Relaxed structures: BaFeTeO6

One point defect at a time was put into BaFeTeO6: O vacancy; Te interstitial. The perfect cell has 27 atoms. Its lattice was held, and the atoms relaxed.

BaFeTeO6 (P312), spin-polarized, relaxed in r2SCAN+rVV10:
{"group": "P312", "cell": {"a": 5.155, "c": 5.737}, "sites": [["Ba", "1a", 0, 0, 0], ["Fe", "1d", "1/3", "2/3", 0.5], ["O", "6l", 0.392, 0.0013, 0.6913], ["Te", "1f", "2/3", "1/3", 0.5]]}

A neutral O vacancy in BaFeTeO6 (P312), 27-atom cell, spin-polarized, relaxed in r2SCAN:
26
Lattice="-2.5452 -4.4084 5.8053 5.0904 0 5.8053 -2.5452 4.4084 5.8053" pbc="T T T"
O -0.931 -1.912 4.128
O 1.952 0.042 4.054
Ba 0.004 -0.128 5.758
O 0.93 1.759 7.379
O -1.945 0.031 7.495
O 3.028 -0.009 7.476
O -1.709 2.776 7.606
O -1.608 -2.721 7.699
O 0.823 -1.507 7.811
Te 2.354 1.415 8.506
Fe -2.437 -1.413 8.624
Te -2.536 1.445 8.673
Fe -0.063 3.006 8.664
Te 0.013 -2.905 8.804
Fe 2.585 -1.497 8.771
O -3.142 -0.163 9.691
O -0.942 1.522 9.717
O 1.668 2.693 9.706
O -1.162 -1.759 9.887
O 1.428 -2.552 10.024
O 2.449 0.209 9.951
Ba 2.531 -4.367 11.563
Ba 0.109 -0.05 11.592
O -1.91 0.169 13.416
O 0.942 1.583 13.461
O 1.065 -1.825 13.557

A neutral O vacancy in BaFeTeO6 (P312), 27-atom cell, spin-polarized, relaxed in PBEsol (doubtful):
26
Lattice="-2.5389 -4.3974 5.7443 5.0777 0 5.7443 -2.5389 4.3974 5.7443" pbc="T T T"
O -1.032 -1.815 4.032
O 1.888 -0.078 3.987
Ba -2.528 -4.36 5.721
Ba 0.09 -0.263 5.791
O 2.943 0.011 7.273
O -1.963 0.097 7.333
O 0.755 1.739 7.392
O -1.482 -2.616 7.481
O -1.617 2.914 7.619
O 1.002 -1.64 7.73
Te 2.324 1.399 8.377
Fe -2.404 -1.375 8.493
Te -2.49 1.484 8.563
Fe -0.008 2.988 8.608
Te -0.005 -2.947 8.748
Fe 2.591 -1.555 8.72
O -3.097 -0.094 9.588
O -0.897 1.618 9.645
O 1.508 2.699 9.616
O -1.181 -1.788 9.801
O 2.32 0.116 9.794
O 1.418 -2.562 9.995
Ba 0.139 -0.057 11.458
O 0.938 1.744 13.276
O 1.055 -1.788 13.386
O -1.856 -0.01 13.379

A neutral O vacancy in BaFeTeO6 (P312), 27-atom cell, spin-polarized, relaxed in r2SCAN+rVV10:
26
Lattice="-2.5777 -4.4647 5.7366 5.1554 0 5.7366 -2.5777 4.4647 5.7366" pbc="T T T"
O 1.973 0.057 3.999
O -0.952 -1.935 4.081
Ba 0.004 -0.132 5.688
O 0.952 1.787 7.289
O -1.98 0.043 7.4
O 3.046 -0.002 7.383
O -1.723 2.798 7.504
O -1.612 -2.719 7.583
O 0.853 -1.559 7.684
Te 2.373 1.427 8.421
Fe -2.446 -1.414 8.525
Te -2.567 1.471 8.573
Fe -0.069 3.045 8.565
Te 0.016 -2.944 8.683
Fe 2.614 -1.522 8.654
O -3.147 -0.153 9.594
O -0.971 1.568 9.62
O 1.666 2.707 9.614
O -1.145 -1.774 9.767
O 2.443 0.192 9.846
O 1.448 -2.601 9.892
Ba 2.558 -4.42 11.427
Ba 0.101 -0.053 11.468
O -1.954 0.163 13.241
O 0.972 1.613 13.29
O 1.089 -1.876 13.449

A neutral Te interstitial in BaFeTeO6 (P312), 27-atom cell, spin-polarized, relaxed in r2SCAN:
{"group": "R32", "cell": {"a": 8.817, "c": 17.416}, "sites": [["Ba", "9d", 0, 0.3807, 0], ["Fe", "9e", 0, 0.668, 0.5], ["O", "18f", 0.0688, 0.8712, 0.4356], ["O", "18f", 0.0722, 0.8681, 0.7641], ["O", "18f", 0.0896, 0.8934, 0.1041], ["Te", "3a", 0, 0, 0], ["Te", "3b", 0, 0, 0.5], ["Te", "6c", 0, 0, 0.1775]]}

A neutral Te interstitial in BaFeTeO6 (P312), 27-atom cell, spin-polarized, relaxed in PBEsol (doubtful):
{"group": "R32", "cell": {"a": 8.795, "c": 17.233}, "sites": [["Ba", "9d", 0, 0.3726, 0], ["Fe", "9e", 0, 0.6695, 0.5], ["O", "18f", 0.0589, 0.8569, 0.4346], ["O", "18f", 0.0716, 0.8572, 0.7606], ["O", "18f", 0.0888, 0.8819, 0.1144], ["Te", "3a", 0, 0, 0], ["Te", "3b", 0, 0, 0.5], ["Te", "6c", 0, 0, 0.1831]]}

A neutral Te interstitial in BaFeTeO6 (P312), 27-atom cell, spin-polarized, relaxed in r2SCAN+rVV10:
{"group": "R32", "cell": {"a": 8.929, "c": 17.21}, "sites": [["Ba", "9d", 0, 0.3782, 0], ["Fe", "9e", 0, 0.6686, 0.5], ["O", "18f", 0.0651, 0.8696, 0.4346], ["O", "18f", 0.0675, 0.8645, 0.7618], ["O", "18f", 0.0907, 0.8957, 0.1067], ["Te", "3a", 0, 0, 0], ["Te", "3b", 0, 0, 0.5], ["Te", "6c", 0, 0, 0.18]]}
